Relaxed structures: Ca3Ga8

In Ca3Ga8, one Ga atom in 24 (site 2 of 4) was replaced by Sn or Pb. All runs used one cell of 33 atoms, in which the atoms and the lattice relaxed.

Ca3Ga8 (C2/m), relaxed in PBEsol:
{"group": "C2/m", "cell": {"a": 5.986, "b": 25.45, "c": 4.18, "beta": 134.19}, "sites": [["Ca", "2a", 0, 0, 0], ["Ca", "4h", 0, 0.3537, 0.5], ["Ga", "4g", 0, 0.251, 0], ["Ga", "4g", 0, 0.4516, 0], ["Ga", "4h", 0, 0.0947, 0.5], ["Ga", "4h", 0, 0.1909, 0.5]]}

Ca3Ga8 (C2/m), relaxed in r2SCAN:
{"group": "C2/m", "cell": {"a": 6.061, "b": 25.485, "c": 4.253, "beta": 134.56}, "sites": [["Ca", "2a", 0, 0, 0], ["Ca", "4h", 0, 0.1448, 0.5], ["Ga", "4g", 0, 0.2495, 0], ["Ga", "4g", 0, 0.4519, 0], ["Ga", "4h", 0, 0.309, 0.5], ["Ga", "4h", 0, 0.4054, 0.5]]}

Sn substituting for Ga (site 2 of 4) in Ca3Ga8 (C2/m), 1 in 24, relaxed in PBEsol:
33
Lattice="4.2958 4.2576 0 4.2844 -8.5041 0 -2.1479 -2.1288 -12.7327" pbc="T T T"
Ca 2.14 -6.379 -12.688
Ca -2.108 -2.136 -12.719
Ca 2.104 -2.118 -12.719
Ga 4.295 -8.481 -11.496
Ga -0.014 -4.277 -11.496
Ga 4.288 -4.25 -11.361
Ga 2.171 -8.505 -10.301
Ga 2.11 -4.252 -10.301
Ga 2.146 0.002 -10.316
Ca 4.288 -6.389 -8.983
Ca -0.002 -2.127 -9.02
Ca 4.288 -2.112 -8.983
Ga 6.44 -4.252 -7.857
Ga 2.136 -4.248 -7.857
Ga 2.146 0.002 -7.868
Ga 2.14 -6.379 -6.365
Ga 4.288 -4.25 -6.397
Ga 2.131 -2.12 -6.361
Ga 0.008 -0.012 -6.384
Ga 4.284 0.016 -6.384
Ga 2.161 2.124 -6.361
Ga 4.289 -6.375 -4.908
Ga -0.002 -2.127 -4.866
Ga 4.288 -2.125 -4.908
Ca 6.46 -4.251 -3.773
Ca 2.116 -4.249 -3.773
Ca 2.146 0.002 -3.732
Ga 4.41 -6.314 -2.476
Ga 4.166 -2.186 -2.476
Ga 4.294 2.131 -2.417
Ga 2.11 -2.138 -1.207
Sn 6.436 -2.121 -1.23
Ga 2.182 2.142 -1.207

Sn substituting for Ga (site 2 of 4) in Ca3Ga8 (C2/m), 1 in 24, relaxed in r2SCAN:
33
Lattice="4.286 4.345 0 4.2696 -8.6735 0 -2.143 -2.1725 -12.7784" pbc="T T T"
Ca -2.105 -2.185 -12.762
Ca 2.1 -2.155 -12.762
Ca 2.132 -6.506 -12.739
Ga -0.014 -4.344 -11.542
Ga 0.009 0.004 -11.542
Ga 4.275 -4.334 -11.403
Ga 2.14 0.003 -10.355
Ga 2.16 -8.667 -10.337
Ga 2.105 -4.346 -10.337
Ca -0.003 -2.17 -9.079
Ca 4.274 -6.52 -9.042
Ca 4.276 -2.148 -9.042
Ga 2.13 -4.333 -7.882
Ga 6.42 -4.335 -7.882
Ga 2.14 0.003 -7.895
Ga 2.132 -6.506 -6.402
Ga 4.275 -4.334 -6.402
Ga 2.124 -2.162 -6.402
Ga 0.008 -0.013 -6.39
Ga 4.273 0.018 -6.39
Ga 2.156 2.167 -6.402
Ga 4.276 -6.502 -4.927
Ga -0.003 -2.17 -4.887
Ga 4.274 -2.166 -4.927
Ca 2.112 -4.33 -3.758
Ca 6.439 -4.338 -3.758
Ca 2.14 0.003 -3.726
Ga 4.398 -6.482 -2.485
Ga 4.152 -2.186 -2.485
Ga 4.283 2.175 -2.425
Ga 2.106 -2.194 -1.209
Sn 6.418 -2.162 -1.227
Ga 2.175 2.2 -1.209

Pb substituting for Ga (site 2 of 4) in Ca3Ga8 (C2/m), 1 in 24, relaxed in PBEsol:
33
Lattice="4.3099 4.2544 0 4.3032 -8.5022 0 -2.1549 -2.1272 -12.7574" pbc="T T T"
Ca 2.15 -6.377 -12.695
Ca -2.093 -2.134 -12.738
Ca 2.09 -2.118 -12.738
Ga 4.317 -8.483 -11.514
Ga -0.016 -4.271 -11.514
Ga 4.305 -4.25 -11.332
Ga 2.191 -8.498 -10.311
Ga 2.11 -4.257 -10.311
Ga 2.154 0.001 -10.336
Ca 4.308 -6.392 -8.986
Ca -0.001 -2.126 -9.036
Ca 4.303 -2.108 -8.986
Ga 6.471 -4.253 -7.866
Ga 2.14 -4.247 -7.866
Ga 2.154 0.001 -7.885
Ga 2.15 -6.377 -6.374
Ga 4.305 -4.25 -6.422
Ga 2.133 -2.117 -6.375
Ga 0.015 -0.014 -6.4
Ga 4.293 0.017 -6.4
Ga 2.175 2.12 -6.375
Ga 4.313 -6.371 -4.931
Ga -0.001 -2.126 -4.876
Ga 4.297 -2.129 -4.931
Ca 2.117 -4.251 -3.807
Ca 6.493 -4.249 -3.807
Ca 2.154 0.001 -3.749
Ga 4.471 -6.332 -2.502
Ga 4.14 -2.168 -2.502
Ga 4.309 2.128 -2.424
Ga 6.503 -6.325 -1.205
Ga 2.108 -2.175 -1.205
Pb 6.46 -2.123 -1.235

Pb substituting for Ga (site 2 of 4) in Ca3Ga8 (C2/m), 1 in 24, relaxed in r2SCAN:
33
Lattice="4.3015 4.3446 0 4.2842 -8.6717 0 -2.1507 -2.1723 -12.7994" pbc="T T T"
Ca -2.097 -2.184 -12.779
Ca 2.091 -2.155 -12.779
Ca 2.139 -6.505 -12.744
Ga -0.017 -4.342 -11.559
Ga 0.011 0.003 -11.559
Ga 4.29 -4.333 -11.371
Ga 2.148 0.003 -10.372
Ga 2.176 -8.662 -10.344
Ga 2.102 -4.348 -10.344
Ca -0.003 -2.169 -9.092
Ca 4.29 -6.523 -9.042
Ca 4.29 -2.143 -9.042
Ga 2.132 -4.332 -7.888
Ga 6.448 -4.334 -7.888
Ga 2.148 0.003 -7.91
Ga 2.139 -6.505 -6.408
Ga 4.29 -4.333 -6.424
Ga 2.125 -2.159 -6.414
Ga 0.014 -0.015 -6.405
Ga 4.282 0.021 -6.405
Ga 2.171 2.165 -6.414
Ga 4.297 -6.498 -4.948
Ga -0.003 -2.169 -4.895
Ga 4.283 -2.168 -4.948
Ca 2.111 -4.333 -3.786
Ca 6.469 -4.333 -3.786
Ca 2.148 0.003 -3.744
Ga 4.453 -6.492 -2.511
Ga 4.127 -2.174 -2.511
Ga 4.299 2.175 -2.431
Ga 6.476 -6.452 -1.207
Ga 2.104 -2.214 -1.207
Pb 6.441 -2.161 -1.231
